Relaxed structures: Ge3Si

A uniaxial stress strained Ge3Si along [001]. Positive strain is tensile. The atoms and the rest of the lattice relaxed, so that the only stress is the imposed one.

Ge3Si (P-4m2), relaxed in PBE (VASP):
{"group": "P-4m2", "cell": {"a": 4.012, "c": 5.67}, "sites": [["Ge", "1d", 0, 0, 0.5], ["Ge", "2g", 0, 0.5, 0.2435], ["Si", "1b", 0.5, 0.5, 0]]}

Ge3Si (P-4m2), relaxed in rev-vdW-DF2 (CP2K):
{"group": "P-4m2", "cell": {"a": 4.023, "c": 5.685}, "sites": [["Ge", "1d", 0, 0, 0.5], ["Ge", "2g", 0, 0.5, 0.2434], ["Si", "1b", 0.5, 0.5, 0]]}

Ge3Si (P-4m2), -1% uniaxial strain along [001], relaxed in PBE (VASP):
{"group": "P-4m2", "cell": {"a": 4.023, "c": 5.613}, "sites": [["Ge", "1d", 0, 0, 0.5], ["Ge", "2g", 0, 0.5, 0.2435], ["Si", "1b", 0.5, 0.5, 0]]}

Ge3Si (P-4m2), -1% uniaxial strain along [001], relaxed in PBEsol (GPAW):
{"group": "P-4m2", "cell": {"a": 3.986, "c": 5.557}, "sites": [["Ge", "1d", 0, 0, 0.5], ["Ge", "2g", 0, 0.5, 0.2442], ["Si", "1b", 0.5, 0.5, 0]]}

Ge3Si (P-4m2), -1% uniaxial strain along [001], relaxed in r2SCAN (GPAW):
{"group": "P-4m2", "cell": {"a": 3.984, "c": 5.558}, "sites": [["Ge", "1d", 0, 0, 0.5], ["Ge", "2g", 0, 0.5, 0.2446], ["Si", "1b", 0.5, 0.5, 0]]}

Ge3Si (P-4m2), -1% uniaxial strain along [001], relaxed in rev-vdW-DF2 (CP2K):
{"group": "P-4m2", "cell": {"a": 4.034, "c": 5.628}, "sites": [["Ge", "1d", 0, 0, 0.5], ["Ge", "2g", 0, 0.5, 0.2433], ["Si", "1b", 0.5, 0.5, 0]]}

Ge3Si (P-4m2), +1% uniaxial strain along [001], relaxed in PBE (VASP):
{"group": "P-4m2", "cell": {"a": 4.002, "c": 5.726}, "sites": [["Ge", "1d", 0, 0, 0.5], ["Ge", "2g", 0, 0.5, 0.2436], ["Si", "1b", 0.5, 0.5, 0]]}

Ge3Si (P-4m2), +1% uniaxial strain along [001], relaxed in PBEsol (GPAW):
{"group": "P-4m2", "cell": {"a": 3.964, "c": 5.669}, "sites": [["Ge", "1d", 0, 0, 0.5], ["Ge", "2g", 0, 0.5, 0.2444], ["Si", "1b", 0.5, 0.5, 0]]}

Ge3Si (P-4m2), +1% uniaxial strain along [001], relaxed in r2SCAN (GPAW):
{"group": "P-4m2", "cell": {"a": 3.963, "c": 5.67}, "sites": [["Ge", "1d", 0, 0, 0.5], ["Ge", "2g", 0, 0.5, 0.2447], ["Si", "1b", 0.5, 0.5, 0]]}

Ge3Si (P-4m2), +1% uniaxial strain along [001], relaxed in rev-vdW-DF2 (CP2K):
{"group": "P-4m2", "cell": {"a": 4.013, "c": 5.742}, "sites": [["Ge", "1d", 0, 0, 0.5], ["Ge", "2g", 0, 0.5, 0.2434], ["Si", "1b", 0.5, 0.5, 0]]}

Ge3Si (P-4m2), +2% uniaxial strain along [001], relaxed in PBE (VASP):
{"group": "P-4m2", "cell": {"a": 3.993, "c": 5.783}, "sites": [["Ge", "1d", 0, 0, 0.5], ["Ge", "2g", 0, 0.5, 0.2436], ["Si", "1b", 0.5, 0.5, 0]]}

Ge3Si (P-4m2), +2% uniaxial strain along [001], relaxed in PBEsol (GPAW):
{"group": "P-4m2", "cell": {"a": 3.954, "c": 5.725}, "sites": [["Ge", "1d", 0, 0, 0.5], ["Ge", "2g", 0, 0.5, 0.2444], ["Si", "1b", 0.5, 0.5, 0]]}

Ge3Si (P-4m2), +2% uniaxial strain along [001], relaxed in r2SCAN (GPAW):
{"group": "P-4m2", "cell": {"a": 3.954, "c": 5.727}, "sites": [["Ge", "1d", 0, 0, 0.5], ["Ge", "2g", 0, 0.5, 0.2447], ["Si", "1b", 0.5, 0.5, 0]]}

Ge3Si (P-4m2), +2% uniaxial strain along [001], relaxed in rev-vdW-DF2 (CP2K):
{"group": "P-4m2", "cell": {"a": 4.003, "c": 5.798}, "sites": [["Ge", "1d", 0, 0, 0.5], ["Ge", "2g", 0, 0.5, 0.2434], ["Si", "1b", 0.5, 0.5, 0]]}

Ge3Si (P-4m2), +2% uniaxial strain along [001], other dimensions held, relaxed in PBE (VASP):
{"group": "P-4m2", "cell": {"a": 4.013, "c": 5.783}, "sites": [["Ge", "1d", 0, 0, 0.5], ["Ge", "2g", 0, 0.5, 0.2435], ["Si", "1b", 0.5, 0.5, 0]]}

Ge3Si (P-4m2), +2% uniaxial strain along [001], other dimensions held, relaxed in PBEsol (GPAW):
{"group": "P-4m2", "cell": {"a": 3.975, "c": 5.725}, "sites": [["Ge", "1d", 0, 0, 0.5], ["Ge", "2g", 0, 0.5, 0.2444], ["Si", "1b", 0.5, 0.5, 0]]}

Ge3Si (P-4m2), +2% uniaxial strain along [001], other dimensions held, relaxed in r2SCAN (GPAW):
{"group": "P-4m2", "cell": {"a": 3.974, "c": 5.727}, "sites": [["Ge", "1d", 0, 0, 0.5], ["Ge", "2g", 0, 0.5, 0.2447], ["Si", "1b", 0.5, 0.5, 0]]}

Ge3Si (P-4m2), +2% uniaxial strain along [001], other dimensions held, relaxed in rev-vdW-DF2 (CP2K):
{"group": "P-4m2", "cell": {"a": 4.023, "c": 5.798}, "sites": [["Ge", "1d", 0, 0, 0.5], ["Ge", "2g", 0, 0.5, 0.2434], ["Si", "1b", 0.5, 0.5, 0]]}
